Computed properties of Nb6WZn (I4/mmm)

The starting structure is a calculated one from the Alexandria database (agm005823687).

How was it computed?
Structure relaxed by r2SCAN in a DFT program. Relaxed separately: the hybrid HSE06.

Computing times, on virtual CPUs of a shared AMD EPYC server
Method | k-points | One run
r2SCAN | 9×9×9 | 78 s on 1 CPU
r2SCAN+SOC | 9×9×9 | 81 s on 2 CPUs
HSEsol | 7×7×7 | 33 s on 8 CPUs
HSE06 | 7×7×7 | 35 s on 8 CPUs
One run is the wall time to compute the 8-atom cell from scratch, at fixed geometry with those k-points, plus any analysis of its bands, orbitals and charges, which differs between methods.

The resistivity is only the part that phonons cause in a perfect, ordered crystal, by the Boltzmann equation with harmonic phonons and no thermal expansion. In tests, half of 74 compounds measured 1.1 to 2 times r2SCAN's value, or 1.2 to 2.1 times PBEsol's, in part from their defects. A quarter measured more, carbides often several times as much, and a few about a third less than was computed. Spin-orbit coupling is left out, and can matter with W: in tests with Ta, W, Re, Ir and Pt, leaving it out put the resistivity 4 to 36% low. With a mean free path under about 3 nm a real metal's resistivity begins to saturate. That is left out, and may be why PBEsol puts titanium's and vanadium's about 25% high. Vanadium's is 60% high in r2SCAN, which makes its coupling too strong. The mean over directions is the inverse of the mean conductivity, and is near a polycrystal's value. HSE06 tends to make a metal's bands too wide and its moments too large, so a GGA is often nearer to measurement.

Where are the atoms?
The crystal is tetragonal (I4/mmm). Its primitive cell in JSON:
{"lattice_angstrom": [[0.0, -4.6252, 0.0], [-4.6252, 0.0, 0.0], [2.3126, -2.3126, -6.4854]], "species": ["Zn", "Nb", "Nb", "Nb", "Nb", "Nb", "Nb", "W"], "fractional": [[0.5, 0.5, 0.0], [0.2478, 0.7522, 0.5044], [0.7522, 0.2478, 0.4956], [0.6229, 0.8771, 0.7541], [0.3771, 0.1229, 0.2459], [0.1229, 0.3771, 0.7541], [0.8771, 0.6229, 0.2459], [0.0, 0.0, 0.0]]}

What does the calculation predict?
Property | r2SCAN | HSE06
Formation energy (eV/atom) | 0.037 | 0.046
Volume per atom (Å³) | 17.34 | 17.22
Resistivity from phonons at 300 K (mean over directions), in μΩ cm | 49.5 | n/a

It has no band gap in r2SCAN, and the states at the Fermi level are mainly Nb d. It has none in HSEsol or HSE06 either.

What is known of its stability?
At 0 K, r2SCAN finds no imaginary vibration in a supercell of 216 atoms. In r2SCAN it is unstable against its elements.